Relaxed structures: Nb

In pure Nb, one Nb atom in 36 (16-fold site) was replaced by V, Mo or Ta. All runs used one cell of 36 atoms, in which the atoms and the lattice relaxed.

Nb (P63/mmc), relaxed in r2SCAN:
{"group": "P6_3/mmc", "cell": {"a": 5.478, "c": 8.645}, "sites": [["Nb", "2a", 0, 0, 0], ["Nb", "4f", "1/3", "2/3", 0.5621], ["Nb", "6h", 0.1708, 0.3417, 0.25]]}

Nb (P63/mmc), relaxed in PBEsol:
{"group": "P6_3/mmc", "cell": {"a": 5.431, "c": 8.571}, "sites": [["Nb", "2a", 0, 0, 0], ["Nb", "4f", "1/3", "2/3", 0.5622], ["Nb", "6h", 0.1709, 0.3419, 0.25]]}

Nb (P63/mmc), relaxed in HISS:
{"group": "P6_3/mmc", "cell": {"a": 5.452, "c": 8.601}, "sites": [["Nb", "2a", 0, 0, 0], ["Nb", "4f", "1/3", "2/3", 0.062], ["Nb", "6h", 0.1707, 0.3414, 0.75]]}

Nb (P63/mmc), relaxed in HSE06:
{"group": "P6_3/mmc", "cell": {"a": 5.459, "c": 8.6}, "sites": [["Nb", "2a", 0, 0, 0], ["Nb", "4f", "1/3", "2/3", 0.5619], ["Nb", "6h", 0.1707, 0.3415, 0.25]]}

V substituting for Nb (16-fold site) in Nb (P63/mmc), 1 in 36, relaxed in r2SCAN:
{"group": "R3", "cell": {"a": 9.475, "c": 25.883}, "sites": [["Nb", "3a", 0, 0, 0.1878], ["Nb", "3a", 0, 0, 0.5206], ["Nb", "3a", 0, 0, 0.6458], ["Nb", "3a", 0, 0, 0.8543], ["Nb", "3a", 0, 0, 0.9792], ["Nb", "9b", 0, 0.8382, 0.4159], ["Nb", "9b", 0, 0.8374, 0.7499], ["Nb", "9b", 0.0001, 0.4962, 0.25], ["Nb", "9b", 0.0001, 0.6668, 0.1668], ["Nb", "9b", 0.0003, 0.3336, 0.146], ["Nb", "9b", 0.0004, 0.3337, 0.0206], ["Nb", "9b", 0.0015, 0.6667, 0], ["Nb", "9b", 0.0021, 0.4966, 0.917], ["Nb", "9b", 0.1627, 0.1626, 0.0834], ["Nb", "9b", 0.1633, 0.3355, 0.9171], ["V", "3a", 0, 0, 0.3128]]}

V substituting for Nb (16-fold site) in Nb (P63/mmc), 1 in 36, relaxed in PBEsol:
{"group": "R3", "cell": {"a": 9.395, "c": 25.662}, "sites": [["Nb", "3a", 0, 0, 0.0208], ["Nb", "3a", 0, 0, 0.1457], ["Nb", "3a", 0, 0, 0.3542], ["Nb", "3a", 0, 0, 0.4794], ["Nb", "3a", 0, 0, 0.8122], ["Nb", "9b", 0, 0.6681, 0.6667], ["Nb", "9b", 0, 0.333, 0.5207], ["Nb", "9b", 0, 0.6666, 0.1666], ["Nb", "9b", 0.0001, 0.8375, 0.9166], ["Nb", "9b", 0.0005, 0.3339, 0.3127], ["Nb", "9b", 0.0021, 0.4965, 0.4163], ["Nb", "9b", 0.1618, 0.1618, 0.5841], ["Nb", "9b", 0.1626, 0.1625, 0.2501], ["Nb", "9b", 0.1627, 0.3334, 0.0833], ["Nb", "9b", 0.1632, 0.3354, 0.4163], ["V", "3a", 0, 0, 0.6873]]}

V substituting for Nb (16-fold site) in Nb (P63/mmc), 1 in 36, relaxed in HISS:
{"group": "R3", "cell": {"a": 9.429, "c": 25.738}, "sites": [["Nb", "3a", 0, 0, 0.1875], ["Nb", "3a", 0, 0, 0.3127], ["Nb", "3a", 0, 0, 0.5208], ["Nb", "3a", 0, 0, 0.8538], ["Nb", "3a", 0, 0, 0.9793], ["Nb", "9b", 0, 0.6664, 0.1668], ["Nb", "9b", 0, 0.4969, 0.5833], ["Nb", "9b", 0.0001, 0.3334, 0.1459], ["Nb", "9b", 0.0004, 0.8373, 0.4167], ["Nb", "9b", 0.001, 0.3334, 0.0206], ["Nb", "9b", 0.0022, 0.4965, 0.2505], ["Nb", "9b", 0.0026, 0.6667, 0.3334], ["Nb", "9b", 0.1617, 0.1617, 0.7491], ["Nb", "9b", 0.163, 0.1627, 0.0832], ["Nb", "9b", 0.1631, 0.3356, 0.2505], ["V", "3a", 0, 0, 0.6458]]}

V substituting for Nb (16-fold site) in Nb (P63/mmc), 1 in 36, relaxed in HSE06:
{"group": "R3", "cell": {"a": 9.441, "c": 25.744}, "sites": [["Nb", "3a", 0, 0, 0.1875], ["Nb", "3a", 0, 0, 0.3127], ["Nb", "3a", 0, 0, 0.521], ["Nb", "3a", 0, 0, 0.8538], ["Nb", "3a", 0, 0, 0.9793], ["Nb", "9b", 0, 0.3332, 0.6872], ["Nb", "9b", 0, 0.8372, 0.4167], ["Nb", "9b", 0.0001, 0.4965, 0.5833], ["Nb", "9b", 0.0002, 0.6668, 0.5001], ["Nb", "9b", 0.0002, 0.3336, 0.4793], ["Nb", "9b", 0.0018, 0.6667, 0.3333], ["Nb", "9b", 0.0022, 0.4967, 0.2504], ["Nb", "9b", 0.1619, 0.1619, 0.7492], ["Nb", "9b", 0.1628, 0.1628, 0.0832], ["Nb", "9b", 0.1633, 0.3356, 0.2504], ["V", "3a", 0, 0, 0.6461]]}

Mo substituting for Nb (16-fold site) in Nb (P63/mmc), 1 in 36, relaxed in r2SCAN:
{"group": "R3", "cell": {"a": 9.486, "c": 25.856}, "sites": [["Mo", "3a", 0, 0, 0.9801], ["Nb", "3a", 0, 0, 0.1872], ["Nb", "3a", 0, 0, 0.3127], ["Nb", "3a", 0, 0, 0.5209], ["Nb", "3a", 0, 0, 0.646], ["Nb", "3a", 0, 0, 0.8545], ["Nb", "9b", 0.0001, 0.6673, 0.9999], ["Nb", "9b", 0.0001, 0.3336, 0.0206], ["Nb", "9b", 0.0001, 0.3332, 0.8127], ["Nb", "9b", 0.0004, 0.6669, 0.8334], ["Nb", "9b", 0.0007, 0.8377, 0.75], ["Nb", "9b", 0.0014, 0.4965, 0.5836], ["Nb", "9b", 0.1619, 0.1618, 0.0825], ["Nb", "9b", 0.1626, 0.3334, 0.25], ["Nb", "9b", 0.1631, 0.1624, 0.4166], ["Nb", "9b", 0.1631, 0.3348, 0.5837]]}

Mo substituting for Nb (16-fold site) in Nb (P63/mmc), 1 in 36, relaxed in PBEsol:
{"group": "R3", "cell": {"a": 9.406, "c": 25.626}, "sites": [["Mo", "3a", 0, 0, 0.98], ["Nb", "3a", 0, 0, 0.1872], ["Nb", "3a", 0, 0, 0.3126], ["Nb", "3a", 0, 0, 0.5209], ["Nb", "3a", 0, 0, 0.646], ["Nb", "3a", 0, 0, 0.8546], ["Nb", "9b", 0, 0.8382, 0.0825], ["Nb", "9b", 0, 0.6673, 0.9999], ["Nb", "9b", 0.0001, 0.3334, 0.0206], ["Nb", "9b", 0.0001, 0.3337, 0.4793], ["Nb", "9b", 0.0003, 0.6668, 0.8333], ["Nb", "9b", 0.0006, 0.8378, 0.75], ["Nb", "9b", 0.0014, 0.4965, 0.5836], ["Nb", "9b", 0.1624, 0.3333, 0.25], ["Nb", "9b", 0.1629, 0.1623, 0.4166], ["Nb", "9b", 0.163, 0.3348, 0.5837]]}

Mo substituting for Nb (16-fold site) in Nb (P63/mmc), 1 in 36, relaxed in HISS:
{"group": "R3", "cell": {"a": 9.435, "c": 25.744}, "sites": [["Mo", "3a", 0, 0, 0.3134], ["Nb", "3a", 0, 0, 0.1877], ["Nb", "3a", 0, 0, 0.5206], ["Nb", "3a", 0, 0, 0.646], ["Nb", "3a", 0, 0, 0.8543], ["Nb", "3a", 0, 0, 0.9794], ["Nb", "9b", 0, 0.3339, 0.354], ["Nb", "9b", 0, 0.333, 0.146], ["Nb", "9b", 0, 0.6674, 0.3332], ["Nb", "9b", 0.0006, 0.667, 0.1667], ["Nb", "9b", 0.0009, 0.8375, 0.0833], ["Nb", "9b", 0.0013, 0.4966, 0.917], ["Nb", "9b", 0.1619, 0.1619, 0.4157], ["Nb", "9b", 0.1631, 0.3334, 0.5833], ["Nb", "9b", 0.1632, 0.3347, 0.917], ["Nb", "9b", 0.1634, 0.1626, 0.75]]}

Mo substituting for Nb (16-fold site) in Nb (P63/mmc), 1 in 36, relaxed in HSE06:
{"group": "R3", "cell": {"a": 9.446, "c": 25.75}, "sites": [["Mo", "3a", 0, 0, 0.3134], ["Nb", "3a", 0, 0, 0.1877], ["Nb", "3a", 0, 0, 0.5206], ["Nb", "3a", 0, 0, 0.646], ["Nb", "3a", 0, 0, 0.8542], ["Nb", "3a", 0, 0, 0.9794], ["Nb", "9b", 0.0001, 0.3337, 0.3539], ["Nb", "9b", 0.0001, 0.6673, 0.3332], ["Nb", "9b", 0.0001, 0.3331, 0.1461], ["Nb", "9b", 0.0005, 0.6669, 0.1667], ["Nb", "9b", 0.0008, 0.8376, 0.0833], ["Nb", "9b", 0.0013, 0.4966, 0.917], ["Nb", "9b", 0.162, 0.1619, 0.4158], ["Nb", "9b", 0.1629, 0.3334, 0.5833], ["Nb", "9b", 0.1632, 0.3347, 0.917], ["Nb", "9b", 0.1633, 0.1625, 0.7499]]}

Ta substituting for Nb (16-fold site) in Nb (P63/mmc), 1 in 36, relaxed in r2SCAN:
{"group": "R3", "cell": {"a": 9.485, "c": 25.934}, "sites": [["Nb", "3a", 0, 0, 0.1456], ["Nb", "3a", 0, 0, 0.3541], ["Nb", "3a", 0, 0, 0.4792], ["Nb", "3a", 0, 0, 0.6875], ["Nb", "3a", 0, 0, 0.8127], ["Nb", "9b", 0, 0.667, 0], ["Nb", "9b", 0, 0.8375, 0.9168], ["Nb", "9b", 0.0002, 0.6668, 0.1666], ["Nb", "9b", 0.0003, 0.8377, 0.25], ["Nb", "9b", 0.0003, 0.3336, 0.5207], ["Nb", "9b", 0.0006, 0.4961, 0.7499], ["Nb", "9b", 0.0011, 0.3345, 0.6461], ["Nb", "9b", 0.1626, 0.1623, 0.5833], ["Nb", "9b", 0.1626, 0.3334, 0.4166], ["Nb", "9b", 0.1628, 0.3339, 0.7499], ["Ta", "3a", 0, 0, 0.0209]]}

Ta substituting for Nb (16-fold site) in Nb (P63/mmc), 1 in 36, relaxed in PBEsol:
{"group": "R3", "cell": {"a": 9.404, "c": 25.714}, "sites": [["Nb", "3a", 0, 0, 0.0208], ["Nb", "3a", 0, 0, 0.1458], ["Nb", "3a", 0, 0, 0.3541], ["Nb", "3a", 0, 0, 0.4793], ["Nb", "3a", 0, 0, 0.8123], ["Nb", "9b", 0, 0.8376, 0.5835], ["Nb", "9b", 0, 0.667, 0.6666], ["Nb", "9b", 0.0002, 0.6668, 0.8333], ["Nb", "9b", 0.0002, 0.8377, 0.9166], ["Nb", "9b", 0.0003, 0.3336, 0.1874], ["Nb", "9b", 0.0005, 0.4959, 0.4166], ["Nb", "9b", 0.001, 0.3343, 0.3127], ["Nb", "9b", 0.1625, 0.1622, 0.25], ["Nb", "9b", 0.1625, 0.3334, 0.0833], ["Nb", "9b", 0.1626, 0.3338, 0.4166], ["Ta", "3a", 0, 0, 0.6877]]}

Ta substituting for Nb (16-fold site) in Nb (P63/mmc), 1 in 36, relaxed in HISS:
{"group": "R3", "cell": {"a": 9.441, "c": 25.8}, "sites": [["Nb", "3a", 0, 0, 0.1874], ["Nb", "3a", 0, 0, 0.3126], ["Nb", "3a", 0, 0, 0.5209], ["Nb", "3a", 0, 0, 0.8539], ["Nb", "3a", 0, 0, 0.9793], ["Nb", "9b", 0, 0.4961, 0.5834], ["Nb", "9b", 0, 0.3323, 0.6872], ["Nb", "9b", 0.0001, 0.3331, 0.8127], ["Nb", "9b", 0.0001, 0.6665, 0.8333], ["Nb", "9b", 0.0002, 0.6667, 0.3334], ["Nb", "9b", 0.0004, 0.8376, 0.0833], ["Nb", "9b", 0.0005, 0.4962, 0.25], ["Nb", "9b", 0.1627, 0.1627, 0.7499], ["Nb", "9b", 0.1628, 0.1624, 0.4167], ["Nb", "9b", 0.1628, 0.3338, 0.2501], ["Ta", "3a", 0, 0, 0.6458]]}

Ta substituting for Nb (16-fold site) in Nb (P63/mmc), 1 in 36, relaxed in HSE06:
{"group": "R3", "cell": {"a": 9.453, "c": 25.801}, "sites": [["Nb", "3a", 0, 0, 0.1872], ["Nb", "3a", 0, 0, 0.3126], ["Nb", "3a", 0, 0, 0.5207], ["Nb", "3a", 0, 0, 0.646], ["Nb", "3a", 0, 0, 0.8542], ["Nb", "9b", 0, 0.3324, 0.0205], ["Nb", "9b", 0, 0.496, 0.9167], ["Nb", "9b", 0, 0.3331, 0.1461], ["Nb", "9b", 0.0001, 0.6665, 0.1667], ["Nb", "9b", 0.0002, 0.6667, 0.6667], ["Nb", "9b", 0.0003, 0.8376, 0.4167], ["Nb", "9b", 0.0004, 0.4962, 0.5834], ["Nb", "9b", 0.1627, 0.1626, 0.0832], ["Nb", "9b", 0.1627, 0.1624, 0.75], ["Nb", "9b", 0.1628, 0.3338, 0.5834], ["Ta", "3a", 0, 0, 0.9791]]}
